Relaxed structures: Ti4NbC4

In Ti4NbC4, every Nb atom was replaced by Zr, Hf or Ta. Each began in the structure of Ti4NbC4, and the atoms and the lattice relaxed within its symmetry.

Ti4NbC4 (I4/m), relaxed in OFR2 (VASP):
{"group": "I4/m", "cell": {"a": 6.911, "c": 4.293}, "sites": [["C", "8h", 0.0993, 0.6999, 0], ["Nb", "2a", 0, 0, 0], ["Ti", "8h", 0.1105, 0.686, 0.5]]}

Ti4NbC4 (I4/m), relaxed in r2SCAN+SOC (our DFT code):
{"group": "I4/m", "cell": {"a": 6.932, "c": 4.303}, "sites": [["C", "8h", 0.0992, 0.7004, 0], ["Nb", "2a", 0, 0, 0], ["Ti", "8h", 0.1112, 0.6848, 0.5]]}

Ti4NbC4 (I4/m), relaxed in HSE06 (our DFT code):
{"group": "I4/m", "cell": {"a": 6.893, "c": 4.277}, "sites": [["C", "8h", 0.099, 0.7, 0], ["Nb", "2a", 0, 0, 0], ["Ti", "8h", 0.1111, 0.6848, 0.5]]}

Ti4NbC4 (I4/m), relaxed in LDA (SIESTA):
{"group": "I4/m", "cell": {"a": 6.835, "c": 4.25}, "sites": [["C", "8h", 0.0998, 0.6991, 0], ["Nb", "2a", 0, 0, 0], ["Ti", "8h", 0.1098, 0.6865, 0.5]]}

Ti4ZrC4 (I4/m), relaxed in OFR2 (VASP):
{"group": "I4/m", "cell": {"a": 7.042, "c": 4.296}, "sites": [["C", "8h", 0.1034, 0.6952, 0], ["Ti", "8h", 0.1124, 0.6816, 0.5], ["Zr", "2a", 0, 0, 0]]}

Ti4ZrC4 (I4/m), relaxed in r2SCAN+SOC (our DFT code):
{"group": "I4/m", "cell": {"a": 7.066, "c": 4.305}, "sites": [["C", "8h", 0.1033, 0.6955, 0], ["Ti", "8h", 0.1129, 0.6805, 0.5], ["Zr", "2a", 0, 0, 0]]}

Ti4ZrC4 (I4/m), relaxed in HSE06 (our DFT code):
{"group": "I4/m", "cell": {"a": 7.027, "c": 4.283}, "sites": [["C", "8h", 0.1034, 0.6951, 0], ["Ti", "8h", 0.113, 0.6804, 0.5], ["Zr", "2a", 0, 0, 0]]}

Ti4HfC4 (I4/m), relaxed in PBEsol (our DFT code):
{"group": "I4/m", "cell": {"a": 6.969, "c": 4.272}, "sites": [["C", "8h", 0.1027, 0.6965, 0], ["Hf", "2a", 0, 0, 0], ["Ti", "8h", 0.1115, 0.6829, 0.5]]}

Ti4HfC4 (I4/m), relaxed in OFR2 (VASP):
{"group": "I4/m", "cell": {"a": 7.002, "c": 4.294}, "sites": [["C", "8h", 0.1023, 0.6971, 0], ["Hf", "2a", 0, 0, 0], ["Ti", "8h", 0.1116, 0.6829, 0.5]]}

Ti4HfC4 (I4/m), relaxed in r2SCAN+SOC (our DFT code):
{"group": "I4/m", "cell": {"a": 7.024, "c": 4.303}, "sites": [["C", "8h", 0.1021, 0.6975, 0], ["Hf", "2a", 0, 0, 0], ["Ti", "8h", 0.1122, 0.6819, 0.5]]}

Ti4HfC4 (I4/m), relaxed in HSE06 (our DFT code):
{"group": "I4/m", "cell": {"a": 6.999, "c": 4.281}, "sites": [["C", "8h", 0.1027, 0.6964, 0], ["Hf", "2a", 0, 0, 0], ["Ti", "8h", 0.1124, 0.6814, 0.5]]}

Ti4TaC4 (I4/m), relaxed in OFR2 (VASP):
{"group": "I4/m", "cell": {"a": 6.9, "c": 4.294}, "sites": [["C", "8h", 0.0988, 0.7007, 0], ["Ta", "2a", 0, 0, 0], ["Ti", "8h", 0.1101, 0.6863, 0.5]]}

Ti4TaC4 (I4/m), relaxed in r2SCAN+SOC (our DFT code):
{"group": "I4/m", "cell": {"a": 6.915, "c": 4.304}, "sites": [["C", "8h", 0.0985, 0.7017, 0], ["Ta", "2a", 0, 0, 0], ["Ti", "8h", 0.1107, 0.6853, 0.5]]}

Ti4TaC4 (I4/m), relaxed in HSE06 (our DFT code):
{"group": "I4/m", "cell": {"a": 6.887, "c": 4.277}, "sites": [["C", "8h", 0.0986, 0.7008, 0], ["Ta", "2a", 0, 0, 0], ["Ti", "8h", 0.1107, 0.685, 0.5]]}

Ti4TaC4 (I4/m), relaxed in LDA (SIESTA):
{"group": "I4/m", "cell": {"a": 6.819, "c": 4.251}, "sites": [["C", "8h", 0.0991, 0.7004, 0], ["Ta", "2a", 0, 0, 0], ["Ti", "8h", 0.1095, 0.6869, 0.5]]}
